Crystal record: Ho2Ni2Sn (P4/mbm)

The starting structure is Materials Project mp-1078261.

VASP relaxed the atoms and the lattice in PBE, with PBE PAW potentials (Ni_pv, Sn_d, Ho_3), a 520 eV cutoff, Gaussian smearing of 0.1 eV and 4×4×8 k-points along the computed cell's own vectors. The spins are collinear and spin–orbit coupling is left out, so no moment has an orbital part. An atom's moment is the part within a sphere round it, so the atoms' moments needn't add up to the cell's.

Computing times, on virtual CPUs of a shared server
Method | k-points | Work | Runs | Total CPU time
PBE (VASP) | 4×4×8 | 1 cell of 10 atoms, relaxed | 7 | 11 h
A total includes any relaxation, mostly from another method's geometry, and further runs for band edges, spin states, other properties or references, whose cells and meshes can differ.

The 4f electrons of Ho are frozen in the core, as in Ho³⁺, so no computed moment includes theirs. By Hund's rules the free ion has 10 μB, from spin and orbit together, and a crystal's field can lower that. The PBE formation energy is against the pure elements, each relaxed by the same method, and has no fitted corrections. In a test on known compounds, such values lay typically 0.05 eV per atom from measured enthalpies, and over 0.18 in one case of ten. It doesn't show whether the crystal is stable against other compounds.

The crystal is tetragonal (P4/mbm). Its 10-atom cell in extended XYZ format, in Å:
10
Lattice="7.3341 0 0 0 7.3341 0 0 0 3.6333" pbc="T T T"
Ni 6.447 2.78 0
Ni 0.887 4.554 0
Ni 2.78 0.887 0
Ni 4.554 6.447 0
Sn 3.667 3.667 0
Sn 0 0 0
Ho 4.946 1.279 1.817
Ho 2.388 6.055 1.817
Ho 1.279 2.388 1.817
Ho 6.055 4.946 1.817

Spin moments in μB, without the 4f electrons of Ho, in the same order of atoms:
PBE: 0.00 0.00 0.00 0.00 0.00 0.00 0.00 0.00 0.00 0.00

Net spin moment of the 10-atom cell, without the 4f electrons of Ho: PBE gives 0.00 μB
Formation energy: PBE gives −0.608 eV/atom
Volume: PBE gives 19.54 Å³ per atom

In PBE the state given has no atom with a moment of 0.1 μB or more, and no gap or one of under 0.1 eV. Its spins started with sizes of 1.5 μB on Ni. The crystal was first relaxed from a start with parallel spins, and two other patterns of signs were then tried at that geometry. Both ended with much the same moments as the first. An order that wasn't tried may lie lower. The relaxation kept the symmetry of the atoms and their starting spins. Any distortions of under 0.02 Å were then averaged out.

The measured lattice constant a is 7.2926 Å (Heying et al., 2013), while PBE gives 7.334 Å. The measured lattice constant c is 3.6666 Å (Heying et al., 2013), while PBE gives 3.633 Å.